Relaxed structures: HfSnPt2Se8

In HfSnPt2Se8, one Pt atom in 4 (site 2 of 2) was replaced by Fe or Ga. All runs used one cell of 24 atoms, in which the atoms and the lattice relaxed.

HfSnPt2Se8 (P2/m), relaxed in rev-vdW-DF2 (VASP):
{"group": "P2/m", "cell": {"a": 6.428, "b": 3.793, "c": 11.534, "beta": 90.01}, "sites": [["Hf", "1h", 0.5, 0.5, 0.5], ["Pt", "1a", 0, 0, 0], ["Pt", "1c", 0, 0, 0.5], ["Se", "2m", 0.3136, 0, 0.1346], ["Se", "2m", 0.3252, 0, 0.6339], ["Se", "2n", 0.146, 0.5, 0.8792], ["Se", "2n", 0.1464, 0.5, 0.3747], ["Sn", "1e", 0.5, 0.5, 0]]}

Fe substituting for Pt (site 2 of 2) in HfSnPt2Se8 (P2/m), 1 in 4, spin-polarized, relaxed in r2SCAN+rVV10 (VASP):
{"group": "C2/m", "cell": {"a": 12.799, "b": 7.514, "c": 13.277, "beta": 118.44}, "sites": [["Fe", "2d", 0, 0.5, 0.5], ["Hf", "4f", 0.25, 0.25, 0.5], ["Pt", "2c", 0, 0, 0.5], ["Pt", "4i", 0.2499, 0, 0.9998], ["Se", "4i", 0.0964, 0, 0.3685], ["Se", "4i", 0.0967, 0.5, 0.3709], ["Se", "4i", 0.1575, 0, 0.1308], ["Se", "4i", 0.1577, 0.5, 0.1311], ["Se", "8j", 0.1177, 0.2503, 0.8811], ["Se", "8j", 0.1318, 0.2547, 0.6195], ["Sn", "4g", 0, 0.2501, 0]]}

Fe substituting for Pt (site 2 of 2) in HfSnPt2Se8 (P2/m), 1 in 4, spin-polarized, relaxed in rev-vdW-DF2 (VASP):
{"group": "C2/m", "cell": {"a": 12.829, "b": 7.539, "c": 13.055, "beta": 119.35}, "sites": [["Fe", "2c", 0, 0, 0.5], ["Hf", "4f", 0.25, 0.25, 0.5], ["Pt", "2d", 0, 0.5, 0.5], ["Pt", "4i", 0.2499, 0, 0.0001], ["Se", "4i", 0.0248, 0, 0.8638], ["Se", "4i", 0.0255, 0.5, 0.8631], ["Se", "4i", 0.2274, 0, 0.6334], ["Se", "4i", 0.2297, 0.5, 0.6364], ["Se", "8j", 0.0103, 0.2393, 0.3775], ["Se", "8j", 0.2386, 0.2505, 0.1234], ["Sn", "4g", 0, 0.2514, 0]]}

Ga substituting for Pt (site 2 of 2) in HfSnPt2Se8 (P2/m), 1 in 4, relaxed in r2SCAN+rVV10 (VASP):
{"group": "C2/m", "cell": {"a": 12.989, "b": 7.531, "c": 13.096, "beta": 118.65}, "sites": [["Ga", "2c", 0, 0, 0.5], ["Hf", "4f", 0.25, 0.25, 0.5], ["Pt", "2d", 0, 0.5, 0.5], ["Pt", "4i", 0.2492, 0, 0.9991], ["Se", "4i", 0.0283, 0, 0.8681], ["Se", "4i", 0.0324, 0.5, 0.8699], ["Se", "4i", 0.2237, 0.5, 0.6321], ["Se", "4i", 0.2433, 0, 0.6373], ["Se", "8j", 0.0145, 0.2501, 0.3772], ["Se", "8j", 0.2344, 0.25, 0.1198], ["Sn", "4g", 0, 0.2507, 0]]}

Ga substituting for Pt (site 2 of 2) in HfSnPt2Se8 (P2/m), 1 in 4, relaxed in rev-vdW-DF2 (VASP):
{"group": "C2/m", "cell": {"a": 13.105, "b": 7.58, "c": 12.879, "beta": 119.45}, "sites": [["Ga", "2d", 0, 0.5, 0.5], ["Hf", "4f", 0.25, 0.25, 0.5], ["Pt", "2c", 0, 0, 0.5], ["Pt", "4i", 0.2492, 0.5, 0.999], ["Se", "4i", 0.0264, 0.5, 0.8624], ["Se", "4i", 0.0314, 0, 0.865], ["Se", "4i", 0.2263, 0, 0.6362], ["Se", "4i", 0.2461, 0.5, 0.6415], ["Se", "8j", 0.013, 0.249, 0.3733], ["Se", "8j", 0.2364, 0.25, 0.1233], ["Sn", "4g", 0, 0.2497, 0]]}
